Relaxed structures from a DFT study of interstitial Cl in HfS2 (P-3m1)

They can include metastable forms and reference structures, such as a clean host or a free molecule. Learned potentials proposed many of the starting structures, and made any amorphous part.

A periodic cell (ClHf18S36, charge -1), relaxed in r2SCAN+rVV10:
55
Lattice="10.8913 0 0 5.4457 9.4321 0 0 0 11.7602" pbc="T T T"
Hf 10.894 0.007 0.398
S 3.628 2.102 1.316
S 7.267 2.103 1.317
S 10.897 2.397 1.333
S 5.449 5.25 1.32
S 9.078 5.246 1.293
S 12.7 5.251 1.297
S 14.268 8.245 1.339
S 7.514 8.251 1.336
S 10.895 8.381 1.296
Cl 10.888 0.008 2.937
S 2.075 1.186 4.532
S 8.823 1.185 4.539
S 5.446 7.041 4.534
S 5.447 1.054 4.581
S 3.638 4.184 4.578
S 7.269 4.19 4.584
S 10.889 4.188 4.553
S 9.071 7.332 4.556
S 12.717 7.337 4.558
Hf 5.445 9.429 5.473
Hf 10.894 6.284 5.928
Hf 1.823 3.149 6.023
Hf 5.446 3.142 6.013
Hf 9.07 3.145 6.036
Hf 3.63 6.283 6.032
Hf 7.263 6.276 6.036
Hf 9.089 9.424 6.031
Hf 12.699 9.429 6.036
S 10.897 1.94 7.249
S 7.131 8.459 7.252
S 14.654 8.455 7.262
S 9.099 5.247 7.429
S 12.691 5.242 7.425
S 10.892 8.361 7.43
S 3.639 2.1 7.47
S 7.256 2.099 7.474
S 5.448 5.23 7.473
S 5.448 1.077 10.205
S 3.653 4.192 10.205
S 7.241 4.189 10.201
S 10.892 4.207 10.16
S 9.084 7.338 10.162
S 12.701 7.337 10.162
S 1.689 0.98 10.373
S 9.209 0.978 10.38
S 5.447 7.492 10.387
Hf 3.645 0.007 11.602
Hf 7.252 0.01 11.603
Hf 1.824 3.156 11.598
Hf 9.074 3.162 11.597
Hf 7.274 6.284 11.601
Hf 10.896 6.294 11.621
Hf 14.515 6.282 11.607
Hf 5.449 3.154 11.704

A periodic cell (ClHf18S36, charge +1), relaxed in r2SCAN+rVV10:
55
Lattice="10.8913 0 0 5.4457 9.4321 0 0 0 11.7602" pbc="T T T"
Hf 10.744 0.228 0.311
S 9.031 5.274 1.299
S 7.175 2.005 1.387
S 3.86 2.155 1.355
S 5.469 5.264 1.356
S 12.723 5.277 1.389
S 10.902 8.42 1.359
S 7.291 8.429 1.461
S 14.361 8.357 1.45
S 9.264 2.07 1.743
Cl 11.764 2.076 1.825
S 5.555 0.936 4.499
S 3.719 4.093 4.474
S 7.38 4.084 4.469
S 10.987 4.085 4.499
S 5.548 7.267 4.492
S 9.18 7.252 4.477
S 12.804 7.256 4.484
S 1.921 0.926 4.565
S 9.193 0.916 4.59
Hf 1.92 3.049 5.946
Hf 5.547 3.051 5.893
Hf 3.732 6.197 5.899
Hf 7.365 6.192 5.892
Hf 10.994 6.194 5.901
Hf 9.176 3.048 5.956
Hf 5.553 9.318 6.015
Hf 9.187 9.33 5.954
Hf 12.8 9.325 5.97
S 5.543 5.149 7.326
S 9.177 5.159 7.349
S 12.807 5.156 7.348
S 3.747 2.012 7.364
S 7.343 2.012 7.367
S 10.998 2.016 7.395
S 7.382 8.254 7.386
S 10.991 8.267 7.377
S 14.612 8.254 7.394
S 7.18 4.35 10.141
S 5.433 1.083 10.214
S 3.666 4.275 10.209
S 12.702 7.292 10.237
S 9.127 1.071 10.301
S 10.97 4.18 10.305
S 9.081 7.399 10.275
S 1.704 1.104 10.44
S 5.408 7.571 10.417
Hf 8.976 3.348 11.412
Hf 12.646 9.382 11.541
Hf 5.456 3.26 11.571
Hf 3.615 0.044 11.706
Hf 2.002 3.257 11.678
Hf 14.572 6.391 11.746
Hf 7.227 6.468 11.723
Hf 10.882 6.33 11.75

A periodic cell (ClHf18S36, atomic moments summing to 0.6 μB), relaxed in r2SCAN+rVV10:
55
Lattice="10.8913 0 0 5.4457 9.4321 0 0 0 11.7602" pbc="T T T"
Hf 10.753 0.246 0.283
S 9.028 5.278 1.311
S 7.174 2.02 1.397
S 3.858 2.159 1.361
S 5.467 5.264 1.358
S 12.718 5.283 1.392
S 7.288 8.419 1.45
S 10.895 8.417 1.365
S 14.382 8.355 1.445
S 9.276 2.066 1.74
Cl 11.781 2.039 1.86
S 5.555 0.937 4.498
S 3.717 4.093 4.475
S 7.376 4.082 4.465
S 10.986 4.086 4.501
S 5.548 7.269 4.492
S 9.175 7.254 4.481
S 12.803 7.258 4.484
S 1.924 0.92 4.576
S 9.189 0.917 4.591
Hf 1.918 3.05 5.947
Hf 5.547 3.051 5.895
Hf 3.728 6.198 5.898
Hf 7.359 6.186 5.891
Hf 10.991 6.197 5.899
Hf 9.171 3.049 5.953
Hf 5.549 9.318 6.016
Hf 9.192 9.332 5.96
Hf 12.797 9.327 5.97
S 5.539 5.145 7.322
S 9.177 5.158 7.345
S 12.804 5.157 7.345
S 3.746 2.014 7.364
S 7.342 2.011 7.364
S 10.993 2.016 7.393
S 7.381 8.249 7.384
S 10.992 8.265 7.379
S 14.607 8.252 7.391
S 7.194 4.35 10.131
S 5.439 1.083 10.211
S 3.659 4.267 10.201
S 12.706 7.305 10.233
S 9.097 1.076 10.293
S 10.978 4.21 10.302
S 9.078 7.405 10.277
S 1.73 1.114 10.43
S 5.408 7.576 10.397
Hf 8.996 3.347 11.428
Hf 5.456 3.254 11.574
Hf 12.649 9.384 11.563
Hf 3.616 0.042 11.711
Hf 1.992 3.247 11.708
Hf 10.88 6.328 11.74
Hf 14.57 6.385 11.734
Hf 7.216 6.45 11.711

A periodic cell (ClHf18S36, charge +1), relaxed in r2SCAN+rVV10:
55
Lattice="10.8913 0 0 5.4457 9.4321 0 0 0 11.7602" pbc="T T T"
Hf 7.228 0.1 0.02
Hf 9.038 3.243 0.009
Hf 7.228 6.389 0.011
Hf 10.857 6.393 0.003
Hf 3.591 0.099 0.071
Hf 10.838 0.095 0.086
Hf 5.408 3.247 0.06
Hf 12.652 3.253 0.138
Hf 14.48 6.402 0.066
S 9.042 5.338 1.44
S 3.612 2.192 1.513
S 7.234 2.19 1.461
S 10.813 2.204 1.51
S 5.424 5.348 1.472
S 12.647 5.376 1.502
S 7.226 8.461 1.486
S 10.866 8.476 1.465
S 14.462 8.49 1.497
S 7.413 4.23 4.297
S 5.523 7.339 4.333
S 9.237 7.297 4.292
S 1.953 1.15 4.444
S 5.527 1.076 4.388
S 9.156 1.063 4.367
S 12.763 7.388 4.373
S 3.695 4.181 4.454
S 11.133 4.167 4.515
Hf 5.664 3.177 5.62
Hf 7.468 6.355 5.643
Hf 14.525 6.369 5.691
Hf 9.196 9.334 5.696
Hf 0.078 0.016 5.755
Hf 9.255 3.161 5.787
Hf 7.374 0.045 5.899
Hf 11.036 6.235 5.895
Hf 2.043 3.059 6.153
S 7.372 2.165 7.213
S 9.13 5.272 7.221
Cl 5.623 5.373 7.209
S 7.284 8.275 7.179
S 10.979 8.415 7.236
S 14.63 8.379 7.232
S 10.876 2.052 7.304
S 12.848 5.366 7.328
S 4.163 2.962 7.64
S 3.059 1.226 7.688
S 7.211 4.286 10.344
S 9.037 7.458 10.346
S 5.4 1.149 10.376
S 9.05 1.135 10.359
S 3.566 4.305 10.445
S 10.879 4.278 10.368
S 5.397 7.45 10.371
S 12.681 7.436 10.35
S 1.748 1.167 10.473

A periodic cell (ClHf18S36, charge -1), relaxed in r2SCAN+rVV10:
55
Lattice="10.8913 0 0 5.4457 9.4321 0 0 0 11.7602" pbc="T T T"
Hf 7.235 0.039 0.407
S 3.597 2.133 1.321
S 10.861 2.125 1.321
S 5.415 5.292 1.298
S 9.029 5.29 1.325
S 12.685 5.297 1.328
S 10.585 8.298 1.339
S 14.783 8.288 1.304
S 7.227 8.427 1.282
S 7.23 2.397 1.386
Cl 12.738 9.314 2.932
S 5.215 1.173 4.517
S 9.312 1.193 4.529
S 1.813 1.052 4.568
S 3.63 4.182 4.587
S 7.257 4.182 4.557
S 10.893 4.182 4.59
S 12.695 7.012 4.577
S 5.428 7.318 4.561
S 9.082 7.314 4.566
Hf 12.704 9.418 5.475
Hf 7.252 6.276 5.933
Hf 1.81 3.132 6.011
Hf 5.438 3.141 6.031
Hf 9.075 3.147 6.037
Hf 5.451 9.421 6.013
Hf 9.069 9.421 6.015
Hf 3.629 6.257 6.06
Hf 10.879 6.267 6.069
S 7.257 1.935 7.253
S 11.012 8.455 7.267
S 14.394 8.452 7.253
S 5.469 5.228 7.441
S 9.041 5.233 7.443
S 7.258 8.36 7.416
S 3.627 2.082 7.462
S 10.895 2.087 7.467
S 12.704 5.205 7.494
S 5.436 7.363 10.143
S 1.793 1.129 10.192
S 3.59 4.212 10.216
S 7.235 4.231 10.192
S 10.866 4.226 10.23
S 9.045 7.364 10.164
S 5.553 1.02 10.391
S 8.908 1.033 10.379
S 12.66 7.526 10.395
Hf 3.584 0.05 11.586
Hf 10.876 0.052 11.566
Hf 5.417 3.194 11.631
Hf 9.047 3.193 11.641
Hf 7.24 6.336 11.628
Hf 10.846 6.319 11.635
Hf 14.51 6.331 11.586
Hf 12.672 3.202 11.715

A periodic cell (ClHf18S36, atomic moments summing to 0.6 μB), relaxed in r2SCAN+rVV10:
55
Lattice="10.8913 0 0 5.4457 9.4321 0 0 0 11.7602" pbc="T T T"
Hf 7.228 0.101 0.02
Hf 9.036 3.243 0.009
Hf 7.225 6.386 0.012
Hf 10.859 6.392 0.002
Hf 3.593 0.097 0.07
Hf 10.841 0.092 0.085
Hf 5.41 3.248 0.066
Hf 12.656 3.252 0.133
Hf 14.483 6.399 0.072
S 9.044 5.337 1.434
S 3.614 2.188 1.51
S 7.235 2.189 1.462
S 10.812 2.205 1.503
S 5.427 5.348 1.478
S 12.645 5.374 1.5
S 7.227 8.457 1.483
S 10.867 8.474 1.458
S 14.461 8.492 1.496
S 7.399 4.229 4.315
S 5.534 7.345 4.344
S 9.232 7.316 4.259
S 1.925 1.122 4.435
S 5.546 1.062 4.383
S 9.161 1.067 4.364
S 3.705 4.192 4.44
S 12.762 7.388 4.366
S 11.125 4.166 4.492
Hf 5.633 3.149 5.641
Hf 7.485 6.371 5.653
Hf 14.513 6.366 5.701
Hf 9.196 9.354 5.723
Hf 0.081 0.016 5.762
Hf 9.251 3.162 5.784
Hf 7.366 0.037 5.879
Hf 11.015 6.249 5.875
Hf 2.065 3.05 6.125
S 7.367 2.153 7.212
S 9.134 5.264 7.223
Cl 5.626 5.38 7.206
S 7.291 8.278 7.194
S 14.617 8.376 7.235
S 10.889 2.066 7.297
S 12.838 5.361 7.312
S 10.985 8.402 7.252
S 3.064 1.253 7.703
S 4.161 2.993 7.674
S 7.208 4.284 10.342
S 9.034 7.455 10.348
S 9.053 1.132 10.358
S 5.402 1.153 10.379
S 10.88 4.275 10.366
S 5.397 7.445 10.373
S 12.689 7.435 10.354
S 1.75 1.164 10.474
S 3.57 4.307 10.454

A periodic cell (ClHf36S72, atomic moments summing to 0.6 μB), relaxed in r2SCAN+rVV10:
109
Lattice="10.8913 -6.2881 -5.8801 0 12.5762 -5.8801 10.8913 6.2881 5.8801" pbc="T T T"
Hf 10.719 6.491 -11.485
S 9.047 1.147 -7.369
S 18.089 10.448 -7.424
S 10.918 -2.079 -7.33
S 12.687 1.126 -7.348
S 7.219 4.289 -7.309
S 10.858 4.292 -7.282
S 14.483 4.263 -7.313
S 5.428 7.396 -7.308
S 16.271 7.355 -7.334
S 7.251 10.498 -7.329
S 10.845 10.501 -7.291
S 14.437 10.492 -7.342
S 3.585 10.551 -7.34
S 9.053 7.354 -7.181
S 12.658 7.354 -7.209
Hf 10.865 0.09 -5.922
Hf 14.538 0.108 -5.909
Hf 9.034 3.221 -5.898
Hf 12.676 3.205 -5.891
Hf 16.323 3.213 -5.913
Hf 18.122 6.348 -5.913
Hf 16.274 9.437 -5.915
Hf 5.397 9.497 -5.889
Hf 7.208 6.346 -5.808
Hf 14.491 6.326 -5.833
Hf 9.036 9.478 -5.816
Hf 12.662 9.469 -5.833
Hf 10.858 6.331 -5.744
S 8.991 -0.985 -4.611
S 12.703 -0.984 -4.518
S 7.204 2.145 -4.48
S 10.848 2.127 -4.468
S 14.504 2.145 -4.462
S 18.105 8.426 -4.49
S 3.582 8.459 -4.463
S 19.776 11.502 -4.469
S 5.419 11.603 -4.48
S 9.035 11.606 -4.454
S 12.682 11.598 -4.453
S 16.297 11.572 -4.54
S 9.015 5.249 -4.383
S 12.695 5.247 -4.385
S 5.369 5.296 -4.434
S 16.332 5.278 -4.448
S 14.503 8.441 -4.42
S 7.19 8.458 -4.41
S 10.854 8.456 -4.367
S 1.797 11.591 -4.425
S 9.175 -4.193 -4.158
Cl 11.669 -4.19 -4.087
S 17.955 4.323 -1.607
S 5.425 1.081 -1.507
S 9.066 1.096 -1.477
S 12.652 1.112 -1.469
S 16.264 1.108 -1.523
S 19.96 1.085 -1.479
S 3.684 4.289 -1.53
S 7.302 4.278 -1.507
S 10.88 4.267 -1.459
S 14.422 4.29 -1.49
S 5.437 7.41 -1.476
S 9.064 7.414 -1.462
S 16.252 7.44 -1.479
S 7.23 10.538 -1.467
S 10.862 10.546 -1.463
S 14.476 10.567 -1.458
S 9.036 13.667 -1.479
S 12.664 13.72 -1.455
S 12.662 7.414 -1.449
S 1.684 1.122 -1.34
S 10.833 16.988 -1.337
Hf 19.796 3.349 -0.366
Hf 18.052 -0.063 -0.215
Hf 7.237 0.039 -0.063
Hf 14.458 0.026 -0.066
Hf 5.521 3.196 -0.105
Hf 2.006 3.263 -0.109
Hf 16.175 3.257 -0.138
Hf 18.077 6.431 -0.078
Hf 9.063 15.756 -0.061
Hf 10.858 0.04 -0.023
Hf 3.599 0.056 -0.038
Hf 9.069 3.197 -0.043
Hf 12.634 3.194 -0.005
Hf 7.26 6.359 -0.033
Hf 10.856 6.363 -0.003
Hf 14.454 6.396 0
Hf 9.047 9.505 -0.024
Hf 12.665 9.517 -0.018
Hf 16.278 9.532 -0.028
Hf 10.856 12.644 -0.038
Hf 14.467 12.672 -0.021
Hf 12.64 15.834 -0.01
S 17.996 2.029 1.355
S 7.262 2.143 1.375
S 10.86 2.145 1.422
S 14.509 2.148 1.373
S 3.77 2.181 1.352
S 5.447 5.285 1.366
S 9.051 5.289 1.407
S 12.669 5.297 1.421
S 16.301 5.281 1.354
S 7.239 8.439 1.407
S 10.858 8.458 1.418
S 14.481 8.458 1.429
S 9.043 11.597 1.407
S 12.658 11.605 1.415
S 10.839 14.735 1.408

A periodic cell (ClHf36S72, charge -1), relaxed in r2SCAN+rVV10:
109
Lattice="10.8913 -6.2881 -5.8801 0 12.5762 -5.8801 10.8913 6.2881 5.8801" pbc="T T T"
Hf 10.887 6.291 -11.353
Cl 10.876 6.299 -8.813
S 10.887 -2.026 -7.41
S 3.685 10.448 -7.404
S 18.091 10.449 -7.408
S 9.061 1.069 -7.275
S 12.717 1.068 -7.277
S 5.45 7.317 -7.268
S 16.326 7.318 -7.275
S 7.281 10.486 -7.271
S 14.497 10.483 -7.276
S 10.887 3.91 -7.22
S 7.26 4.199 -7.217
S 14.517 4.196 -7.212
S 8.819 7.484 -7.213
S 12.95 7.481 -7.22
S 10.886 10.477 -7.219
Hf 10.886 6.292 -6.276
Hf 7.263 0.003 -5.874
Hf 10.89 0.002 -5.877
Hf 14.513 0.003 -5.874
Hf 3.629 6.294 -5.867
Hf 18.147 6.295 -5.874
Hf 5.444 9.435 -5.87
Hf 16.334 9.433 -5.876
Hf 7.256 12.573 -5.87
Hf 14.521 12.572 -5.875
Hf 5.443 3.147 -5.841
Hf 16.34 3.144 -5.84
Hf 10.887 12.578 -5.844
Hf 9.055 3.128 -5.743
Hf 12.717 3.124 -5.743
Hf 7.233 6.284 -5.735
Hf 14.543 6.29 -5.741
Hf 9.065 9.459 -5.738
Hf 12.712 9.458 -5.744
S 10.889 -3.902 -4.532
S 9.062 -1.064 -4.477
S 12.716 -1.063 -4.475
S 9.183 5.304 -4.507
S 12.595 5.304 -4.512
S 10.89 8.261 -4.508
S 3.604 8.386 -4.471
S 18.17 8.385 -4.475
S 2.056 11.39 -4.524
S 19.715 11.387 -4.53
S 16.344 11.549 -4.477
S 5.432 11.552 -4.471
S 7.221 2.056 -4.379
S 14.556 2.058 -4.381
S 5.387 5.229 -4.375
S 16.387 5.231 -4.381
S 9.057 11.585 -4.377
S 12.72 11.584 -4.381
S 10.886 2.031 -4.343
S 7.202 8.419 -4.337
S 14.575 8.422 -4.342
S 5.495 1.06 -1.483
S 16.28 1.062 -1.488
S 3.667 4.234 -1.486
S 18.113 4.236 -1.489
S 9.06 13.572 -1.484
S 12.72 13.576 -1.482
S 1.703 0.988 -1.358
S 9.091 1.045 -1.41
S 12.683 1.041 -1.413
S 20.074 0.987 -1.361
S 7.279 4.208 -1.444
S 10.886 4.198 -1.423
S 14.497 4.207 -1.439
S 9.074 7.338 -1.427
S 12.701 7.341 -1.425
S 5.451 7.357 -1.409
S 16.328 7.36 -1.41
S 7.247 10.467 -1.409
S 10.886 10.458 -1.443
S 14.532 10.468 -1.406
S 10.888 16.896 -1.359
Hf 3.649 0.004 -0.124
Hf 18.126 0.006 -0.128
Hf 1.827 3.167 -0.129
Hf 19.95 3.165 -0.129
Hf 9.063 15.7 -0.127
Hf 12.712 15.704 -0.123
Hf 5.448 3.148 -0.024
Hf 9.069 3.145 0.007
Hf 12.702 3.14 0.006
Hf 16.335 3.147 -0.025
Hf 7.259 6.29 0.007
Hf 10.887 6.294 0.007
Hf 14.52 6.294 0.007
Hf 9.073 9.434 0.009
Hf 12.701 9.438 0.009
Hf 10.89 12.573 -0.02
S 3.624 2.098 1.347
S 18.155 2.096 1.348
S 10.888 14.678 1.349
S 7.244 2.112 1.427
S 14.534 2.112 1.421
S 5.449 5.224 1.423
S 9.077 5.243 1.44
S 12.701 5.241 1.435
S 16.328 5.223 1.422
S 10.888 8.386 1.442
S 9.092 11.534 1.425
S 12.684 11.534 1.43
S 10.884 2.119 1.455
S 7.28 8.372 1.458
S 14.498 8.379 1.456

A periodic cell (ClHf36S72, charge +1), relaxed in r2SCAN+rVV10:
109
Lattice="10.8913 -6.2881 -5.8801 0 12.5762 -5.8801 10.8913 6.2881 5.8801" pbc="T T T"
S 14.594 3.986 -7.456
S 10.994 -2.166 -7.363
S 12.783 0.911 -7.396
S 9.143 0.969 -7.375
S 10.945 4.106 -7.421
S 9.143 7.265 -7.388
S 16.394 7.271 -7.378
S 7.352 10.412 -7.362
S 18.309 10.488 -7.439
S 7.291 4.12 -7.345
S 5.506 7.257 -7.328
S 12.808 7.34 -7.34
S 3.728 10.416 -7.349
S 14.59 10.393 -7.32
S 11.09 10.36 -7.25
Hf 16.55 9.367 -6.159
Hf 14.569 6.038 -6.131
Hf 12.754 3.005 -6.003
Hf 9.137 3.075 -5.963
Hf 10.95 6.2 -5.99
Hf 9.207 9.362 -5.951
Hf 9.19 -3.148 -5.921
Hf 10.973 -0.067 -5.936
Hf 7.342 6.231 -5.91
Hf 1.93 9.369 -5.921
Hf 5.562 9.364 -5.919
Hf 0.149 12.519 -5.904
Hf 3.745 12.511 -5.919
Hf 7.357 12.501 -5.928
Hf 10.954 12.467 -5.916
Hf 5.525 3.091 -5.831
Hf 3.718 6.24 -5.825
Hf 12.926 9.278 -5.626
S 12.738 5.059 -4.586
S 16.402 5.145 -4.576
S 18.248 8.352 -4.575
S 20.031 11.501 -4.551
Cl 16.533 11.623 -4.572
S 10.98 -4.247 -4.488
S 9.159 -1.106 -4.484
S 12.787 -1.112 -4.488
S 7.373 2.024 -4.469
S 10.961 2.019 -4.524
S 14.589 2.019 -4.531
S 9.172 5.159 -4.518
S 7.356 8.319 -4.493
S 10.896 8.258 -4.462
S 3.725 8.357 -4.453
S 9.167 11.448 -4.485
S 1.915 11.471 -4.474
S 5.548 11.462 -4.483
S 12.825 11.58 -4.477
S 5.558 5.196 -4.426
S 14.032 7.476 -4.119
S 15.048 9.244 -4.132
S 1.924 0.988 -1.471
S 5.544 0.979 -1.476
S 9.171 0.983 -1.476
S 12.751 1.026 -1.525
S 16.426 0.995 -1.525
S 20.147 1.044 -1.541
S 3.726 4.107 -1.474
S 7.357 4.118 -1.467
S 14.582 4.179 -1.458
S 18.248 4.153 -1.495
S 5.544 7.23 -1.488
S 7.366 10.402 -1.489
S 9.18 13.549 -1.486
S 11.017 16.721 -1.486
S 10.975 4.158 -1.441
S 9.181 7.258 -1.437
S 16.383 7.294 -1.421
S 11.01 10.399 -1.412
S 12.813 13.55 -1.438
S 12.761 7.3 -1.308
S 14.567 10.428 -1.316
Hf 14.504 0.021 -0.19
Hf 18.384 0.065 -0.206
Hf 16.418 3.109 -0.092
Hf 5.555 9.306 -0.058
Hf 9.222 15.66 -0.073
Hf 1.917 3.08 -0.026
Hf 5.542 3.07 -0.035
Hf 9.169 3.06 -0.028
Hf 12.768 3.119 -0.008
Hf 3.718 6.196 -0.045
Hf 7.349 6.197 -0.035
Hf 14.6 6.235 0.048
Hf 18.225 6.238 -0.047
Hf 9.164 9.358 -0.031
Hf 7.377 12.476 -0.037
Hf 10.987 12.516 -0.027
Hf 10.955 6.224 0.055
Hf 12.777 9.38 0.129
S 14.627 2.011 1.344
S 18.253 2.035 1.332
S 3.727 2.027 1.4
S 7.351 2.014 1.399
S 10.978 2.028 1.397
S 16.444 5.149 1.407
S 5.526 5.163 1.398
S 9.132 5.152 1.434
S 7.333 8.308 1.398
S 9.145 11.475 1.406
S 10.971 14.631 1.392
S 12.789 5.15 1.465
S 10.92 8.328 1.485
S 14.624 8.313 1.5
S 12.761 11.513 1.484

A periodic cell (ClHf36S72, charge -1), relaxed in r2SCAN+rVV10:
109
Lattice="10.8913 -6.2881 -5.8801 0 12.5762 -5.8801 10.8913 6.2881 5.8801" pbc="T T T"
Hf 10.871 6.275 -11.605
S 7.317 4.21 -7.392
S 5.464 7.375 -7.366
S 10.658 -1.963 -7.257
S 9.096 1.049 -7.302
S 10.906 4.191 -7.312
S 14.496 4.189 -7.312
S 12.7 7.344 -7.322
S 9.089 7.355 -7.337
S 16.31 7.356 -7.338
S 3.63 10.499 -7.265
S 7.252 10.501 -7.3
S 10.883 10.487 -7.322
S 14.512 10.488 -7.32
S 18.149 10.501 -7.3
S 12.704 1.05 -7.236
Hf 9.07 3.138 -5.9
Hf 12.7 3.149 -5.863
Hf 7.258 6.29 -5.92
Hf 10.884 6.29 -5.892
Hf 14.515 6.288 -5.893
Hf 1.807 9.424 -5.858
Hf 5.433 9.432 -5.876
Hf 9.07 9.438 -5.888
Hf 12.697 9.44 -5.889
Hf 16.329 9.44 -5.889
Hf 19.965 9.428 -5.874
Hf 7.256 12.58 -5.854
Hf 18.144 12.58 -5.855
Hf 9.055 -3.146 -5.772
Hf 10.883 0.014 -5.772
Hf 14.523 0.02 -5.758
Hf 3.635 12.559 -5.729
S 10.99 -4.116 -4.511
S 12.7 -1.172 -4.526
S 7.248 2.113 -4.507
S 5.448 5.221 -4.548
S 9.059 5.248 -4.478
S 16.341 5.25 -4.476
S 3.643 8.355 -4.467
S 7.265 8.362 -4.468
S 10.886 8.386 -4.457
S 14.512 8.386 -4.46
S 18.13 8.362 -4.468
S 12.7 11.531 -4.452
S 9.008 -1.008 -4.38
S 10.869 2.142 -4.409
S 14.531 2.149 -4.401
S 12.699 5.265 -4.444
S 5.483 11.487 -4.383
S 9.091 11.521 -4.437
S 16.309 11.523 -4.437
S 19.916 11.484 -4.382
S 1.807 11.452 -4.327
S 16.396 7.295 -1.562
S 12.699 1.032 -1.454
S 10.87 4.145 -1.5
S 14.532 4.142 -1.506
S 9.006 7.296 -1.545
S 7.198 10.495 -1.507
S 9.043 13.661 -1.488
S 12.701 13.687 -1.514
S 9.056 1.035 -1.424
S 16.345 1.034 -1.425
S 7.243 4.17 -1.413
S 18.157 4.165 -1.422
S 3.858 4.337 -1.362
S 5.413 7.339 -1.418
S 12.698 7.469 -1.381
S 11 10.427 -1.374
S 14.399 10.426 -1.377
S 10.875 16.789 -1.381
S 1.805 0.741 -1.323
S 5.426 1.046 -1.341
S 19.973 1.041 -1.346
Hf 1.81 3.135 -0.406
Hf 14.526 6.277 -0.156
Hf 9.05 9.437 -0.156
Hf 16.354 9.433 -0.169
Hf 10.88 6.276 -0.138
Hf 10.874 12.587 -0.114
Hf 14.525 12.583 -0.112
Hf 10.886 0.006 -0.005
Hf 14.514 0.007 -0.005
Hf 12.702 3.149 -0.035
Hf 9.069 3.152 -0.011
Hf 16.333 3.152 -0.013
Hf 7.248 6.291 -0.016
Hf 18.147 6.287 -0.029
Hf 5.439 9.426 -0.015
Hf 7.248 12.578 -0.04
Hf 5.454 3.147 0.117
Hf 12.702 9.426 0.395
S 12.707 5.252 1.332
S 14.786 8.243 1.319
S 10.626 8.252 1.335
S 9.061 11.519 1.336
S 10.905 2.107 1.411
S 14.499 2.108 1.412
S 3.516 2.167 1.369
S 9.092 5.243 1.388
S 16.309 5.243 1.381
S 7.264 8.407 1.384
S 12.697 11.784 1.372
S 10.865 14.645 1.415
S 7.304 2.094 1.481
S 18.098 2.094 1.478
S 5.499 5.279 1.517
Cl 12.727 9.333 2.931

A periodic cell (ClHf18S36, charge -1), relaxed in r2SCAN+rVV10:
55
Lattice="10.8913 0 0 5.4457 9.4321 0 0 0 11.7602" pbc="T T T"
Hf 12.71 3.186 0.022
Hf 3.669 6.345 0.098
Hf 10.88 6.35 0.102
Hf 3.658 0.084 0.386
Hf 10.894 0.074 0.404
Hf 7.284 6.514 0.44
S 7.284 2.162 1.385
S 3.723 2.285 1.494
S 10.829 2.29 1.492
S 5.433 5.153 1.456
S 9.118 5.155 1.458
S 12.721 5.273 1.488
S 11.053 8.443 1.503
S 14.386 8.437 1.503
S 7.283 8.484 1.845
S 5.423 1.077 4.386
S 9.142 1.077 4.386
S 3.618 4.27 4.422
S 7.281 4.295 4.385
S 10.945 4.268 4.422
S 12.727 7.346 4.424
S 1.834 1.112 4.471
S 5.459 7.385 4.47
S 9.102 7.385 4.47
Hf 7.283 0.042 5.768
Hf 5.458 3.204 5.767
Hf 9.107 3.204 5.765
Hf 3.653 0.057 5.895
Hf 10.908 0.052 5.898
Hf 12.729 3.204 5.892
Hf 7.279 6.341 5.891
Hf 10.916 6.338 5.892
Hf 14.536 6.339 5.896
S 7.281 2.147 7.099
S 3.678 2.17 7.291
S 10.882 2.168 7.288
S 5.465 5.259 7.294
S 9.094 5.258 7.293
S 12.728 5.294 7.329
S 7.282 8.436 7.332
S 10.941 8.452 7.288
S 14.511 8.452 7.292
S 7.267 2.135 9.963
S 3.635 4.264 10.323
S 10.915 4.27 10.321
S 12.718 7.329 10.335
S 5.03 0.828 10.363
S 9.523 0.835 10.376
Cl 7.275 4.786 10.404
S 1.827 1.024 10.597
S 5.55 7.43 10.623
S 9.004 7.417 10.605
Hf 7.277 0.132 11.492
Hf 5.518 3.095 11.541
Hf 9.024 3.082 11.508

A periodic cell (ClHf18S36, charge +1), relaxed in HSE06:
55
Lattice="10.8913 0 0 5.4457 9.4321 0 0 0 11.7602" pbc="T T T"
Hf 7.227 0.099 0.013
Hf 9.039 3.243 0.003
Hf 7.226 6.391 0.002
Hf 3.589 0.098 0.07
Hf 10.835 0.096 0.089
Hf 5.407 3.247 0.058
Hf 12.65 3.252 0.144
Hf 14.476 6.403 0.068
S 9.041 5.34 1.429
S 3.613 2.189 1.509
S 7.235 2.188 1.454
S 10.807 2.204 1.508
S 5.425 5.351 1.466
S 12.643 5.379 1.501
S 7.223 8.46 1.481
S 10.867 8.476 1.459
S 14.458 8.493 1.498
S 7.416 4.224 4.295
S 5.522 7.335 4.336
S 9.243 7.293 4.288
S 5.533 1.068 4.386
S 9.158 1.06 4.376
S 12.76 7.391 4.379
S 1.952 1.159 4.453
S 3.687 4.176 4.462
S 11.143 4.164 4.526
Hf 5.662 3.169 5.614
Hf 7.468 6.353 5.637
Hf 14.526 6.368 5.694
Hf 9.192 9.334 5.692
Hf 0.087 0.012 5.76
Hf 9.258 3.16 5.79
Hf 7.38 0.043 5.904
Hf 11.035 6.237 5.899
Hf 2.039 3.066 6.169
S 7.367 2.17 7.209
S 9.125 5.271 7.216
Cl 5.624 5.37 7.202
S 7.296 8.276 7.175
S 10.976 8.417 7.233
S 14.635 8.376 7.233
S 10.876 2.045 7.309
S 12.85 5.371 7.333
S 4.163 2.974 7.645
S 3.068 1.242 7.694
S 7.209 4.285 10.345
S 12.682 7.436 10.348
S 9.038 7.46 10.346
S 9.051 1.134 10.358
S 5.395 1.151 10.375
S 3.56 4.303 10.446
S 10.883 4.277 10.37
S 5.39 7.452 10.376
S 1.746 1.168 10.471
Hf 10.857 6.394 11.758
